Crystal record: Ag2CoSiO4 (Pc)

The starting structure is that of Ag2ZnGeO4 (Pc), with Zn replaced by Co, and Ge replaced by Si.

VASP relaxed the atoms and the lattice in PBE+U, with PBE PAW potentials (O, Si, Co, Ag), a 520 eV cutoff, Gaussian smearing of 0.05 eV, U = 3.32 eV on Co d and 5×4×3 k-points along the computed cell's own vectors. r2SCAN was run once at that geometry, with no U, from the same starting spins. The spins are collinear and spin–orbit coupling is left out, so no moment has an orbital part. An atom's moment is the part within a sphere round it, so the atoms' moments needn't add up to the cell's. In a test, such moments on V to Ni lay typically 0.2 to 0.4 μB from measured ordered moments. In a test, a search of spin orders like the one below ended with antiparallel spins for three in four known antiferromagnets, and with parallel ones for seven in eight ferromagnets.

Computing times, on virtual CPUs of a shared Intel Xeon server
Method | k-points | Work | Runs | Total CPU time
PBE+U (VASP) | 5×4×3 | 1 cell of 16 atoms, relaxed | 5 | 53 min
r2SCAN (VASP) | 5×4×3 | 1 cell of 16 atoms, fixed geometry | 1 | 29 min
A total includes any relaxation, mostly from another method's geometry, and further runs for band edges, spin states, other properties or references, whose cells and meshes can differ.

The PBE+U formation energy is against the pure elements, each relaxed by the same method but with no U on Co. It includes the fitted corrections of Wang et al. (2021) that the Materials Project uses: −0.687 eV for each O and −1.638 eV for each Co. In a test on known compounds, such values lay typically 0.05 eV per atom from measured enthalpies, and over 0.18 in one case of ten. It doesn't show whether the crystal is stable against other compounds.

The crystal is monoclinic, Pc (No. 7), with a = 5.566 Å, b = 5.561 Å, c = 8.839 Å, β = 127.9°. These and the sites are of the conventional cell, and the computed one has 16 atoms.

Element | Site | Position | Spin moment in PBE+U (μB) | Spin moment in r2SCAN (μB)
O | 2a | 0.5779, 0.7091, 0.2866 | 0.04 | 0.06
O | 2a | 0.2854, 0.2062, 0.9371 | 0.04 | 0.06
O | 2a | 0.1419, 0.4018, 0.2181 | 0.05 | 0.06
O | 2a | 0.9878, 0.1566, 0.5549 | 0.04 | 0.06
Si | 2a | 0.2499, 0.6865, 0.2496 | 0.01 | 0.01
Co | 2a | 0.9970, 0.1887, 0.9985 | 2.70 | 2.65
Ag | 2a | 0.5228, 0.1956, 0.5086 | 0.01 | 0.01
Ag | 2a | 0.7354, 0.3027, 0.2387 | 0.01 | 0.01

Property | Method and value
Net spin moment of the 16-atom cell | PBE+U gives 6.00 μB, r2SCAN gives 6.03 μB
Formation energy | PBE+U gives −1.648 eV/atom
Volume | PBE+U gives 13.49 Å³ per atom

In PBE+U the state given has parallel spins, and a gap at the computed k-points. Its spins started with sizes of 4 μB on Co. The crystal was first relaxed from a start with parallel spins, and one other pattern of signs was then tried at that geometry. The first state is the one given. The other had antiparallel spins that cancel, and lay within 1 meV per atom of Co of it, above or below. So small a difference leaves the true order open. The relaxation kept the symmetry of the atoms and their starting spins. Any distortions of under 0.02 Å were then averaged out.